Relaxed structures: Hf12AsS20Se3

A second As atom was put on S sites at different distances from the first, in As-doped Hf4S7Se. All runs used one cell of 36 atoms, in which the atoms and the lattice relaxed.

Hf12AsS20Se3 (R3), spin-polarized, relaxed in r2SCAN+D3(BJ):
{"group": "R3", "cell": {"a": 12.659, "c": 17.664}, "sites": [["As", "3a", 0, 0, 0.9081], ["Hf", "9b", 0, 0.8347, 0.6654], ["Hf", "9b", 0.0001, 0.8324, 0.9981], ["Hf", "9b", 0.0002, 0.3331, 0.3336], ["Hf", "9b", 0.1651, 0.165, 0.333], ["S", "3a", 0, 0, 0.2518], ["S", "3a", 0, 0, 0.5846], ["S", "9b", 0.0002, 0.5001, 0.9196], ["S", "9b", 0.0005, 0.1662, 0.7476], ["S", "9b", 0.0027, 0.5006, 0.2525], ["S", "9b", 0.1649, 0, 0.0787], ["S", "9b", 0.1667, 0.4996, 0.081], ["S", "9b", 0.1675, 0.3363, 0.9192], ["Se", "9b", 0.0015, 0.6678, 0.4232]]}

Hf12AsS20Se3 (R3), spin-polarized, relaxed in PBE+D3(BJ) (doubtful):
{"group": "R3", "cell": {"a": 12.542, "c": 17.323}, "sites": [["As", "3a", 0, 0, 0.903], ["Hf", "9b", 0.0001, 0.8356, 0.9984], ["Hf", "9b", 0.0001, 0.3336, 0.0005], ["Hf", "9b", 0.0006, 0.8346, 0.6649], ["Hf", "9b", 0.1658, 0.1652, 0.3327], ["S", "3a", 0, 0, 0.2487], ["S", "3a", 0, 0, 0.5812], ["S", "9b", 0.0001, 0.1667, 0.4172], ["S", "9b", 0.0001, 0.1655, 0.7502], ["S", "9b", 0.0004, 0.5004, 0.9165], ["S", "9b", 0.0012, 0.4999, 0.2494], ["S", "9b", 0.1665, 0.4997, 0.7498], ["S", "9b", 0.1666, 0.3349, 0.9163], ["Se", "9b", 0.0006, 0.6668, 0.4264]]}

Hf12As2S19Se3 (P1), close pair, relaxed in r2SCAN+D3(BJ):
36
Lattice="7.5458 0.1397 6.1165 -3.4506 6.4801 5.86 -3.454 -6.2075 5.5574" pbc="T T T"
As -0.244 -0.113 1.841
As -1.37 -0.799 3.959
S 2.14 -0.875 4.476
S 0.295 2.356 4.486
Hf 0.276 -1.956 5.798
Hf -1.569 1.237 5.778
Hf -1.613 -5.152 5.88
Hf -3.485 4.327 5.885
Hf 2.032 1.196 5.964
Hf 0.213 4.37 6.014
Hf 5.663 1.177 6.111
S -1.698 -2.904 7.041
S -3.444 0.047 6.976
S 2.029 -3.059 7.254
S 0.15 0.11 7.259
S -1.648 3.249 7.294
S 3.79 0.098 7.416
S 2.03 3.281 7.427
Se 0.447 -3.929 10.012
Se -3.236 2.342 10.117
S -5.083 -0.693 10.214
S -1.397 -0.741 10.202
S 2.25 -0.741 10.23
S 0.454 2.418 10.32
Se 4.131 2.458 10.284
S 4.171 -4.089 10.4
S 2.328 5.588 10.511
Hf 4.052 -1.855 11.581
Hf 0.408 -1.811 11.625
Hf -1.38 1.317 11.693
Hf 2.249 1.321 11.743
Hf 0.434 4.497 11.791
S 2.251 -2.854 13.008
S -3.228 0.242 13.072
S 0.416 0.231 13.117
S 2.185 3.342 13.27

Hf12As2S19Se3 (P1), close pair, relaxed in PBE+D3(BJ):
36
Lattice="7.4497 0.1096 5.9707 -3.4578 6.402 5.7533 -3.4579 -6.1832 5.5141" pbc="T T T"
As -0.215 -0.093 1.825
As -1.418 -0.836 3.894
S 2.055 -0.899 4.355
S 0.243 2.282 4.366
Hf -1.594 1.198 5.736
Hf -1.648 -5.15 5.792
Hf 0.234 -1.975 5.755
Hf 5.589 1.148 5.929
Hf 1.983 1.155 5.863
Hf 0.18 4.304 5.889
S -1.721 -2.924 7.013
S -3.459 0.032 6.959
S 1.997 -3.06 7.192
S 0.134 0.092 7.22
S -1.675 3.223 7.216
S 3.758 0.071 7.31
S 1.987 3.237 7.326
Se 0.357 -3.952 9.804
Se -3.287 2.28 9.908
S -5.098 -0.753 9.998
S -1.458 -0.798 9.997
S 2.166 -0.79 10.015
Se 4.035 2.354 10.027
S 0.371 2.335 10.087
S 4.071 -4.093 10.154
S 2.22 5.478 10.216
Hf 3.966 -1.883 11.393
Hf 0.345 -1.849 11.443
Hf -1.445 1.251 11.501
Hf 2.157 1.26 11.536
Hf 0.36 4.41 11.559
Hf 3.961 4.377 11.712
S 2.176 -2.892 12.836
S -3.273 0.187 12.909
S 0.349 0.186 12.947
S 2.114 3.289 13.057

Hf12As2S19Se3 (R3), middle pair, relaxed in r2SCAN+D3(BJ):
{"group": "R3", "cell": {"a": 12.645, "c": 17.596}, "sites": [["As", "3a", 0, 0, 0.5729], ["As", "3a", 0, 0, 0.9073], ["Hf", "9b", 0.0003, 0.3335, 0.0005], ["Hf", "9b", 0.0004, 0.8349, 0.6646], ["Hf", "9b", 0.1651, 0.1648, 0.9998], ["Hf", "9b", 0.1655, 0.1653, 0.3327], ["S", "3a", 0, 0, 0.2514], ["S", "9b", 0.0001, 0.1662, 0.415], ["S", "9b", 0.0001, 0.1652, 0.7471], ["S", "9b", 0.0019, 0.5005, 0.9192], ["S", "9b", 0.166, 0.3343, 0.5857], ["S", "9b", 0.1664, 0.4995, 0.748], ["S", "9b", 0.167, 0.3344, 0.9196], ["Se", "9b", 0.0001, 0.666, 0.0906]]}

Hf12As2S19Se3 (R3), middle pair, relaxed in PBE+D3(BJ):
{"group": "R3", "cell": {"a": 12.534, "c": 17.296}, "sites": [["As", "3a", 0, 0, 0.5688], ["As", "3a", 0, 0, 0.9037], ["Hf", "9b", 0.0002, 0.3335, 0.001], ["Hf", "9b", 0.0005, 0.835, 0.6647], ["Hf", "9b", 0.165, 0.1647, 0.0001], ["Hf", "9b", 0.1657, 0.1655, 0.3319], ["S", "3a", 0, 0, 0.248], ["S", "9b", 0.0002, 0.1655, 0.4175], ["S", "9b", 0.0013, 0.5, 0.9163], ["S", "9b", 0.165, 0, 0.7503], ["S", "9b", 0.1659, 0.3343, 0.583], ["S", "9b", 0.1661, 0.4993, 0.7512], ["S", "9b", 0.1662, 0.3337, 0.9168], ["Se", "9b", 0, 0.6658, 0.0936]]}

Hf12As2S19Se3 (P1), far pair, relaxed in r2SCAN+D3(BJ):
36
Lattice="7.267 0.0036 5.8394 -3.6693 6.3478 5.8884 -3.6605 -6.3254 5.8695" pbc="T T T"
As 0.022 -0.019 1.661
S 1.767 -1.024 4.445
S -0.027 2.116 4.442
S -1.837 -1.049 4.456
Hf -1.863 -5.28 5.89
Hf -3.667 -2.102 5.885
Hf -0.028 -2.082 5.903
Hf 3.617 -2.098 5.854
Hf -1.834 1.059 5.885
Hf 1.788 1.055 5.885
Hf 5.469 1.057 5.894
Hf -3.661 4.261 5.913
S -1.832 -3.155 7.306
S 1.804 -3.17 7.282
S -3.655 0.008 7.308
S -0.02 0.019 7.33
S 3.613 0.017 7.291
S -1.816 3.15 7.31
S 1.797 3.176 7.295
Se -0.041 -4.205 10.143
Se 3.598 2.128 10.134
As -0.058 2.154 10.12
Se -3.688 2.146 10.167
S 3.6 -4.203 10.304
S 1.781 -1.058 10.3
S -5.51 -1.031 10.336
S -1.867 -1.045 10.315
S 1.788 5.314 10.341
Hf -3.679 -2.093 11.729
Hf -0.035 -2.085 11.741
Hf 1.761 1.05 11.741
Hf -1.85 1.055 11.764
S 1.766 3.168 13.14
S 1.781 -3.133 13.162
S -3.677 0.007 13.174
S -0.036 0.008 13.179

Hf12As2S19Se3 (P1), far pair, relaxed in PBE+D3(BJ):
36
Lattice="7.2158 0.0063 5.7516 -3.6266 6.2881 5.7818 -3.6225 -6.2686 5.7631" pbc="T T T"
As 0.023 -0.014 1.693
S -1.805 -1.035 4.327
S 1.762 -1.02 4.324
S -0.015 2.088 4.315
Hf -1.837 -5.231 5.779
Hf -0.02 -2.063 5.811
Hf 3.598 -2.083 5.766
Hf 1.784 1.04 5.79
Hf 5.434 1.043 5.791
Hf -1.811 1.053 5.786
Hf -3.619 4.222 5.803
S -1.818 -3.128 7.225
S 1.794 -3.138 7.216
S -3.618 0.006 7.226
S 3.598 0.014 7.221
S -1.788 3.128 7.229
S 1.782 3.145 7.221
S -0.013 0.024 7.259
Se -0.022 -4.168 9.918
Se -3.63 2.128 9.936
As -0.037 2.129 9.883
Se 3.582 2.112 9.916
S 3.59 -4.161 10.078
S -5.442 -1.023 10.094
S -1.822 -1.033 10.087
S 1.78 -1.04 10.083
S 1.79 5.255 10.11
Hf -3.627 -2.074 11.51
Hf -0.016 -2.068 11.549
Hf 3.587 -2.074 11.521
Hf -1.813 1.048 11.569
Hf 1.762 1.049 11.557
S 1.79 -3.11 12.984
S -3.631 0.002 12.987
S -0.019 0.004 13.012
S 1.778 3.15 12.978
